BVO4 (I41/amd)

BVO4 was modelled from BTaO4 (I41/amd) by replacing Ta by V.

The geometry is from r2SCAN (our DFT code, 500 eV cutoff) under symmetry constraints. Single-point runs followed with the hybrid HSE06 (our DFT code). Values from PBEsol (our DFT code) follow a separate relaxation.

Computing times, on virtual CPUs of a shared AMD EPYC server
Method | k-points | One run
r2SCAN (our DFT code) | 6×6×6 | 20 s on 1 CPU
r2SCAN (VASP) | 6×6×6 | not given
PBEsol (our DFT code) | 6×6×6 | 13 s on 1 CPU
mBJ (VASP) | 6×6×6 | not given
TASK (VASP) | 6×6×6 | not given
HSE06 (our DFT code) | 3×3×3 | 17 s on 1 CPU
DD-RSH-CAM (VASP) | 3×3×3 | not given
PBEsol+DMFT (w2dynamics) | 10×10×10 | not given
One run is the wall time to compute the 12-atom cell from scratch, at fixed geometry with those k-points, plus any analysis of its bands, orbitals and charges, which differs between methods. One run of DD-RSH-CAM (VASP) leaves out the run for its permittivity. DMFT's k-points and times are for primitive cells, which can have fewer atoms, and one run covers its bands and all the iterations of its loop.

For the thermal conductivity, force constants were fitted to randomly displaced supercells, with k-meshes of their own, for the phonons' Boltzmann equation with three-phonon, four-phonon and isotope scattering. The crystal is perfect, ordered and at its 0 K volume, and conduction and scattering by electrons are left out. With r2SCAN or PBEsol, half of about 90 measured crystals came within a fifth and nine in ten within a factor of 2, not counting the softest and most anharmonic, for which no value is given. A learned potential lacks long-range dipole forces, and is typically 10 to 25% from DFT.

The crystal is tetragonal (I41/amd). Its primitive cell in fractional coordinates:
a, b, c = 4.992, 4.992, 4.992 Å; α, β, γ = 106.59°, 106.59°, 115.4°
B 0.5 0.5 0
B 0.25 0.75 0.5
O 0.1366 0.3172 0.8194
O 0.6134 0.9328 0.6806
O 0.0672 0.7479 0.6806
O 0.6828 0.5021 0.8194
O 0.4979 0.3172 0.1806
O 0.2521 0.9328 0.3194
O 0.0672 0.3866 0.3194
O 0.6828 0.8634 0.1806
V 0.75 0.25 0.5
V 0 0 0

Band gap (eV): r2SCAN gives 1.34, HSE06 gives 2.38, PBEsol gives 1.16
Formation energy (eV/atom): r2SCAN gives −2.342, PBEsol gives −2.262
Volume per atom (Å³): r2SCAN gives 7.92, PBEsol gives 7.89
Mean lattice thermal conductivity at 300 K (W/(m K)): r2SCAN gives 36.3

In r2SCAN the gap is nearly direct; the valence edge is mainly O p; the conduction edge is mainly V d. Dynamical mean-field theory (PBEsol+DMFT in w2dynamics; U = 5.8 eV and J = 0.64 eV on V d; a static U of 8 eV on O p) describes the paramagnet at 600 K. Such results depend on U and J, and a gap is typically 0.6 eV off. The paramagnet is an insulator, whose states are 5% V d just below the gap and 81% just above. It has a gap of about 1.9 eV and no large unscreened d moment.

At 0 K, r2SCAN finds no imaginary vibration at the zone centre.